Pd2Cd5In (P3m1)

Pd2Cd5In was built from PdIn3 (Cmcm) by replacing 83.3% of the In by Cd in an ordered pattern.

VASP relaxed the cell in r2SCAN, with PBE PAW potentials (Pd, Cd, In_d), a 450 eV cutoff, Gaussian smearing of 0.1 eV. A copy was also relaxed with PBEsol (GPAW) and the machine-learned potential PET-OMat-S.

Computing times, on virtual CPUs of a shared AMD EPYC server
Method | k-points | One run
r2SCAN (VASP) | 10×10×4 | not given
r2SCAN (GPAW) | 10×10×4 | 6.1 min on 8 CPUs
PBEsol (GPAW) | 10×10×4 | 2.7 min on 8 CPUs
PET-OMat-S | n/a | under 1 s on 1 CPU
One run is the wall time to compute the 8-atom cell from scratch, at fixed geometry with those k-points, plus any analysis of its bands, orbitals and charges, which differs between methods.

An atom moved by 0.9 Å as the cell relaxed, so its bonds may not be those that it was built with. The cell's proportions changed by 47% as it relaxed. The density of states is a broadened average over interpolated bands, and can be 20% or more from the value at the Fermi level itself.

The crystal is trigonal (P3m1). Its primitive cell in JSON:
{"lattice_angstrom": [[2.3413, -4.0552, 0.0001], [2.3413, 4.0552, -0.0001], [0.0, 0.0001, 8.4965]], "species": ["Pd", "Pd", "Cd", "Cd", "Cd", "Cd", "Cd", "In"], "fractional": [[0.6667, 0.3333, 0.2421], [0.3333, 0.6667, 0.76], [0.0, 0.0, 0.2646], [0.0, 0.0, 0.7281], [0.6667, 0.3333, 0.5712], [0.3333, 0.6667, 0.4283], [0.3333, 0.6667, 0.0859], [0.6667, 0.3333, 0.9197]]}

Property | r2SCAN | PBEsol | PET-OMat-S
Formation energy (eV/atom) | −0.275 | −0.256 | −0.251
Volume per atom (Å³) | 20.17 | 19.42 | 20.85
Bulk modulus (GPa) | n/a | n/a | 74
Density of states within 0.4 eV of E_F (states/eV per atom) | 0.30 | 0.30 | n/a

It has no band gap in r2SCAN.

At 0 K, PET-OMat-S finds no imaginary vibration in a supercell of 64 atoms.